Relaxed structures: Co3SeSn2S

In Co3SeSn2S, every Sn atom was replaced by Si or Ge. Each began in the structure of Co3SeSn2S, and the atoms and the lattice relaxed within its symmetry.

Co3SeGe2S (R3m), held on the lattice of Co3SeSn2S, spin-polarized, relaxed in PBEsol (GPAW):
{"group": "R3m", "cell": {"a": 5.324, "c": 13.256}, "sites": [["Co", "9b", 0.0014, 0.5007, 0.495], ["Ge", "3a", 0, 0, 0.0045], ["Ge", "3a", 0, 0, 0.5059], ["S", "3a", 0, 0, 0.715], ["Se", "3a", 0, 0, 0.2895]]}
